MgSnH6 (P312)

MgSnH6 was built from MgSnF6 (P312) by replacing F by H.

Method
HSE06: hybrid DFT (VASP), gave the structure
r2SCAN: meta-GGA DFT (VASP), relaxed for itself
RPA@r2SCAN: random-phase approximation (VASP), at the HSE06 geometry
PET-MAD-S 1.6: machine-learned potential, relaxed for itself

Computing times, on virtual CPUs of a shared Intel Xeon server
Method | k-points | One run
HSE06 (VASP) | 3×3×3 | not given
r2SCAN (VASP) | 6×6×5 | not given
r2SCAN+D3(BJ) (GPAW) | 6×6×5 | 61 s on 2 CPUs
MGGAC (VASP) | 6×6×5 | not given
PBE0 (VASP) | 3×3×3 | not given
RPA@r2SCAN (VASP) | n/a | not given
PET-MAD-S 1.6 | n/a | under 1 s on 1 CPU
One run is the wall time to compute the 8-atom cell from scratch, at fixed geometry with those k-points, plus any analysis of its bands, orbitals and charges, which differs between methods. Semilocal runs correct the energies, forces and stresses of HSE06 (VASP) for a coarse k-mesh, and a single run's time leaves them out. The RPA's time for a cell covers about twenty starts of its program, on the primitive cell and several k-meshes, which count as one run.

The RPA's numerical error is about 5 meV per atom in a crystal with a clear gap and 15 in one without, or at times three times that, so it doesn't resolve smaller differences. The HSE06 k-mesh is coarse, which can put its gap about 0.1 eV off.

Structure
{"space_group": "P312 (No. 149)", "abc_angstrom": [4.676, 4.676, 4.395], "angles": [90, 90, 120], "sites": [["H", "6l", 0.0103, 0.3426, 0.2584], ["Mg", "1a", 0, 0, 0], ["Sn", "1d", 0.3333, 0.6667, 0.5]]}

Mg has 6 H at 1.94 Å; Sn has 6 H at 1.85 Å.

Stability
At 0 K, PBEsol in the program VASP finds no imaginary vibration at the zone centre. In HSE06 it is unstable against its elements.

Properties
Property | HSE06 | r2SCAN | RPA@r2SCAN | PET-MAD-S 1.6
Band gap (eV) | 1.65 | 1.20 | n/a | n/a
Formation energy (eV/atom) | 0.210 | 0.173 | 0.199 | 0.232
Volume per atom (Å³) | 10.40 | 10.39 | n/a | 10.97
Bulk modulus (GPa) | 33 | 35 | n/a | 32
Harmonic-mean electron mass (m_e) | n/a | 0.273 | n/a | n/a
Harmonic-mean hole mass (m_e) | n/a | 0.88 | n/a | n/a

In HSE06 the gap is indirect; the conduction edge is mainly Sn s and Mg s. PBE0 typically makes a semiconductor's gap 0.5 eV too wide. The hybrid PBE0 in the program VASP disagrees on the band gap, giving 2.35 eV. PBEsol in the program VASP disagrees on the band gap, giving 0.57 eV.